Relaxed structures: ZrRuSi

Biaxial strain was applied to ZrRuSi in the (0001) plane. Positive strain is tensile. The atoms and the rest of the lattice relaxed, so that the only stress is the imposed one.

ZrRuSi (P-62m), -1% biaxial strain in the (0001) plane, relaxed in PBE:
{"group": "P-62m", "cell": {"a": 6.635, "c": 3.748}, "sites": [["Ru", "3f", 0, 0.2443, 0], ["Si", "1b", 0, 0, 0.5], ["Si", "2c", "1/3", "2/3", 0], ["Zr", "3g", 0, 0.5827, 0.5]]}

ZrRuSi (P-62m), -2% biaxial strain in the (0001) plane, relaxed in PBE:
{"group": "P-62m", "cell": {"a": 6.568, "c": 3.79}, "sites": [["Ru", "3f", 0, 0.2443, 0], ["Si", "1b", 0, 0, 0.5], ["Si", "2c", "1/3", "2/3", 0], ["Zr", "3g", 0, 0.5799, 0.5]]}

ZrRuSi (P-62m), -3% biaxial strain in the (0001) plane, relaxed in PBE:
{"group": "P-62m", "cell": {"a": 6.501, "c": 3.838}, "sites": [["Ru", "3f", 0, 0.2444, 0], ["Si", "1b", 0, 0, 0.5], ["Si", "2c", "1/3", "2/3", 0], ["Zr", "3g", 0, 0.5764, 0.5]]}

ZrRuSi (P-62m), -3% biaxial strain in the (0001) plane, other dimensions held, relaxed in PBE:
{"group": "P-62m", "cell": {"a": 6.501, "c": 3.709}, "sites": [["Ru", "3f", 0, 0.2449, 0], ["Si", "1b", 0, 0, 0.5], ["Si", "2c", "1/3", "2/3", 0], ["Zr", "3g", 0, 0.5813, 0.5]]}
